Relaxed structures: Mg2PdH4

In Mg2PdH4, a fraction x of the Pd atoms was replaced by Pt. Every composition used one cell of 14 atoms with 2 of these sites, and the atoms and the lattice relaxed.

Mg4PdPtH8 (Cmmm), relaxed in PBEsol (VASP) (doubtful: it relaxed to a cell whose proportions differ from the given one's by over 8%):
{"group": "Cmmm", "cell": {"a": 4.411, "b": 12.727, "c": 4.419}, "sites": [["H", "4i", 0, 0.1287, 0], ["H", "4j", 0, 0.3719, 0.5], ["H", "8m", 0.25, 0.25, 0.2494], ["Mg", "4i", 0, 0.3508, 0], ["Mg", "4j", 0, 0.1496, 0.5], ["Pd", "2c", 0, 0.5, 0.5], ["Pt", "2a", 0, 0, 0]]}

Mg2PtH4 (Fmmm), relaxed in r2SCAN (VASP):
{"group": "Fmmm", "cell": {"a": 4.43, "b": 4.439, "c": 12.657}, "sites": [["H", "8f", 0.25, 0.25, 0.25], ["H", "8i", 0, 0, 0.1282], ["Mg", "8i", 0, 0, 0.3469], ["Pt", "4a", 0, 0, 0]]}

Mg2PtH4 (Fmmm), relaxed in PBEsol (VASP) (doubtful: it relaxed to a cell whose proportions differ from the given one's by over 8%):
{"group": "Fmmm", "cell": {"a": 4.422, "b": 4.429, "c": 12.614}, "sites": [["H", "8f", 0.25, 0.25, 0.25], ["H", "8i", 0, 0, 0.1298], ["Mg", "8i", 0, 0, 0.3517], ["Pt", "4a", 0, 0, 0]]}
